Relaxed structures: RbSb

Films of RbSb with (010) faces were cut to different thicknesses. Each has the bulk's composition, and bare surfaces. The in-plane lattice was held at the bulk's, and all atoms relaxed.

RbSb (P21/c), relaxed in r2SCAN:
{"group": "P2_1/c", "cell": {"a": 7.455, "b": 7.212, "c": 13.955, "beta": 114.14}, "sites": [["Rb", "4e", 0.2145, 0.5967, 0.8325], ["Rb", "4e", 0.2445, 0.1705, 0.0307], ["Sb", "4e", 0.3291, 0.0952, 0.7835], ["Sb", "4e", 0.3321, 0.6711, 0.1297]]}

RbSb (P21/c), relaxed in PBEsol:
{"group": "P2_1/c", "cell": {"a": 7.349, "b": 7.153, "c": 13.738, "beta": 114.14}, "sites": [["Rb", "4e", 0.2152, 0.597, 0.8319], ["Rb", "4e", 0.2443, 0.1699, 0.0317], ["Sb", "4e", 0.3279, 0.0956, 0.7844], ["Sb", "4e", 0.3296, 0.6702, 0.128]]}

The (010) surface of RbSb (P21/c), 7.2 Å film, relaxed in r2SCAN:
16
Lattice="7.4544 -0.0021 0 -1.7576 12.7355 0 0 0 18.7829" pbc="T T F"
Rb 0.61 4.12 6.373
Rb -0.539 12.422 6.587
Sb 3.829 2.28 6.715
Sb 0.987 7.576 7.372
Rb 4.571 5.939 7.839
Sb 5.984 1.731 8.306
Sb -0.91 9.226 8.381
Rb 2.968 10.526 8.514
Rb 2.729 2.207 10.268
Sb 6.607 3.508 10.402
Sb -0.288 11.002 10.476
Rb 1.126 6.794 10.944
Sb 4.71 5.157 11.411
Sb 1.868 10.453 12.068
Rb 6.236 0.312 12.196
Rb 5.087 8.613 12.409

The (010) surface of RbSb (P21/c), 7.2 Å film, relaxed in PBEsol:
16
Lattice="7.3479 -0.0007 0 -1.7301 12.5378 0 0 0 18.7829" pbc="T T F"
Rb 0.593 4.042 6.422
Rb -0.521 12.194 6.634
Sb 3.752 2.228 6.745
Sb 0.97 7.443 7.4
Rb 4.479 5.823 7.86
Sb 5.913 1.667 8.312
Sb -0.942 9.057 8.418
Rb 2.912 10.341 8.535
Rb 2.705 2.196 10.248
Sb 6.56 3.48 10.365
Sb -0.296 10.87 10.471
Rb 1.139 6.714 10.923
Sb 4.647 5.094 11.383
Sb 1.866 10.309 12.038
Rb 6.139 0.343 12.149
Rb 5.024 8.495 12.361

The (010) surface of RbSb (P21/c), 10.7 Å film, relaxed in r2SCAN:
24
Lattice="7.4544 -0.0021 0 -1.7576 12.7355 0 0 0 22.3595" pbc="T T F"
Rb 0.426 4.234 6.354
Sb 3.814 2.55 6.535
Rb -0.333 12.351 6.768
Sb 0.81 7.868 7.281
Rb 4.599 6.08 7.938
Sb 5.82 1.634 8.18
Rb 2.997 10.5 8.559
Sb -0.965 9.292 8.819
Rb 2.603 2.201 10.033
Sb 6.683 3.627 10.044
Rb 1.236 6.674 10.696
Sb 0.063 11.224 10.688
Rb 5.842 0.306 11.663
Sb 4.669 4.855 11.672
Rb 5.451 8.568 12.327
Sb 2.077 9.996 12.316
Sb 3.641 2.923 13.541
Rb 0.149 4.133 13.8
Sb 1.214 8.003 14.179
Rb -0.007 12.449 14.422
Sb 5.416 1.499 15.078
Rb 4.273 5.982 15.592
Sb -0.792 8.919 15.825
Rb 3.275 10.601 16.006

The (010) surface of RbSb (P21/c), 10.7 Å film, relaxed in PBEsol:
24
Lattice="7.3479 -0.0007 0 -1.7301 12.5378 0 0 0 22.3595" pbc="T T F"
Rb 0.42 4.154 6.411
Sb 3.743 2.506 6.576
Rb -0.339 12.184 6.833
Sb 0.811 7.7 7.336
Rb 4.515 5.973 7.971
Sb 5.745 1.589 8.213
Rb 2.945 10.317 8.585
Sb -0.96 9.152 8.833
Rb 2.584 2.192 10.046
Sb 6.605 3.595 10.046
Rb 1.232 6.583 10.713
Sb 0.068 11.081 10.685
Rb 5.771 0.314 11.647
Sb 4.607 4.812 11.674
Rb 5.393 8.461 12.314
Sb 2.066 9.865 12.313
Sb 3.579 2.883 13.527
Rb 0.137 4.049 13.775
Sb 1.206 7.858 14.146
Rb -0.024 12.243 14.389
Sb 5.35 1.431 15.023
Rb 4.2 5.915 15.527
Sb -0.796 8.776 15.784
Rb 3.229 10.422 15.948

The (010) surface of RbSb (P21/c), 14.3 Å film, relaxed in r2SCAN:
32
Lattice="7.4544 -0.0021 0 -1.7576 12.7355 0 0 0 25.936" pbc="T T F"
Rb 0.376 4.126 6.308
Sb 3.817 2.501 6.482
Rb -0.367 12.363 6.722
Sb 0.872 7.701 7.278
Rb 4.565 5.993 7.907
Sb 5.779 1.555 8.177
Rb 3 10.437 8.491
Sb -0.943 9.234 8.65
Rb 2.567 2.14 10.021
Sb 6.627 3.566 10.062
Sb 0.046 11.098 10.621
Rb 1.215 6.644 10.719
Rb 5.811 0.314 11.743
Sb 4.621 4.748 11.699
Rb 5.42 8.537 12.251
Sb 2.023 9.96 12.33
Sb 3.674 2.774 13.606
Rb 0.277 4.196 13.685
Sb 1.076 7.986 14.237
Rb -0.114 12.419 14.193
Rb 4.482 6.089 15.217
Sb 5.65 1.635 15.315
Sb -0.93 9.168 15.874
Rb 3.13 10.594 15.916
Sb 6.639 3.5 17.286
Rb 2.696 2.297 17.445
Sb -0.082 11.178 17.759
Rb 1.132 6.74 18.029
Sb 4.825 5.032 18.658
Rb 6.063 0.37 19.214
Sb 1.88 10.232 19.454
Rb 5.321 8.607 19.628

The (010) surface of RbSb (P21/c), 14.3 Å film, relaxed in PBEsol:
32
Lattice="7.3479 -0.0007 0 -1.7301 12.5378 0 0 0 25.936" pbc="T T F"
Rb 0.345 4.044 6.369
Sb 3.751 2.49 6.523
Rb -0.361 12.222 6.809
Sb 0.873 7.534 7.351
Rb 4.485 5.901 7.959
Sb 5.682 1.512 8.224
Rb 2.953 10.254 8.53
Sb -0.929 9.109 8.666
Rb 2.541 2.14 10.043
Sb 6.54 3.53 10.076
Sb 0.053 10.962 10.63
Rb 1.214 6.541 10.747
Rb 5.731 0.323 11.745
Sb 4.554 4.7 11.724
Rb 5.362 8.427 12.246
Sb 2.009 9.816 12.338
Sb 3.609 2.721 13.598
Rb 0.256 4.11 13.69
Sb 1.064 7.838 14.212
Rb -0.113 12.215 14.191
Rb 4.404 5.996 15.189
Sb 5.565 1.576 15.306
Sb -0.922 9.007 15.86
Rb 3.077 10.397 15.893
Sb 6.547 3.429 17.27
Rb 2.665 2.283 17.406
Sb -0.065 11.025 17.712
Rb 1.133 6.636 17.977
Sb 4.745 5.003 18.585
Rb 5.979 0.315 19.127
Sb 1.867 10.047 19.413
Rb 5.273 8.493 19.567

The (010) surface of RbSb (P21/c), 17.9 Å film, relaxed in r2SCAN:
40
Lattice="7.4544 -0.0021 0 -1.7576 12.7355 0 0 0 29.5126" pbc="T T F"
Rb 0.381 4.186 6.289
Sb 3.805 2.53 6.46
Rb -0.384 12.402 6.732
Sb 0.855 7.768 7.249
Rb 4.559 6.023 7.905
Sb 5.771 1.616 8.162
Rb 2.991 10.497 8.454
Sb -0.96 9.269 8.656
Rb 2.577 2.188 10.022
Sb 6.626 3.611 10.051
Sb 0.042 11.148 10.607
Rb 1.221 6.697 10.683
Rb 5.851 0.359 11.721
Sb 4.618 4.798 11.7
Rb 5.423 8.56 12.255
Sb 2.058 10.007 12.272
Sb 3.732 2.806 13.606
Rb 0.313 4.247 13.643
Sb 1.117 8.06 14.196
Rb -0.057 12.397 14.193
Sb 5.723 1.691 15.316
Rb 4.549 6.028 15.32
Sb -0.874 9.175 15.907
Rb 3.162 10.614 15.87
Sb 6.664 3.638 17.241
Rb 2.574 2.193 17.258
Rb 1.245 6.728 17.791
Sb 0.012 11.167 17.813
Rb 5.827 0.328 18.829
Sb 4.648 4.779 18.905
Rb 5.425 8.555 19.491
Sb 2.02 9.98 19.461
Sb 3.646 2.9 20.857
Rb 0.143 4.13 21.059
Sb 1.165 7.985 21.351
Rb -0.047 12.392 21.608
Sb 5.461 1.399 22.264
Rb 4.222 6.034 22.78
Sb -0.801 8.898 23.052
Rb 3.23 10.553 23.223

The (010) surface of RbSb (P21/c), 17.9 Å film, relaxed in PBEsol:
40
Lattice="7.3479 -0.0007 0 -1.7301 12.5378 0 0 0 29.5126" pbc="T T F"
Rb 0.354 4.096 6.363
Sb 3.743 2.504 6.509
Rb -0.382 12.259 6.827
Sb 0.855 7.586 7.343
Rb 4.479 5.918 7.971
Sb 5.679 1.57 8.225
Rb 2.943 10.308 8.504
Sb -0.945 9.145 8.684
Rb 2.552 2.187 10.053
Sb 6.541 3.573 10.084
Sb 0.054 11.006 10.633
Rb 1.224 6.592 10.732
Rb 5.769 0.363 11.737
Sb 4.551 4.749 11.74
Rb 5.368 8.444 12.262
Sb 2.046 9.858 12.298
Sb 3.668 2.751 13.614
Rb 0.299 4.163 13.657
Sb 1.106 7.906 14.196
Rb -0.064 12.198 14.195
Sb 5.645 1.637 15.317
Rb 4.475 5.929 15.318
Sb -0.871 9.02 15.899
Rb 3.108 10.432 15.856
Sb 6.585 3.588 17.215
Rb 2.559 2.176 17.251
Rb 1.23 6.632 17.775
Sb 0.012 11.019 17.773
Rb 5.763 0.323 18.781
Sb 4.593 4.737 18.88
Sb 2.002 9.842 19.429
Rb 5.361 8.455 19.46
Sb 3.594 2.875 20.828
Rb 0.134 4.039 21.009
Sb 1.14 7.839 21.287
Rb -0.061 12.188 21.542
Sb 5.394 1.317 22.17
Rb 4.157 5.99 22.685
Sb -0.796 8.774 23.003
Rb 3.163 10.364 23.15
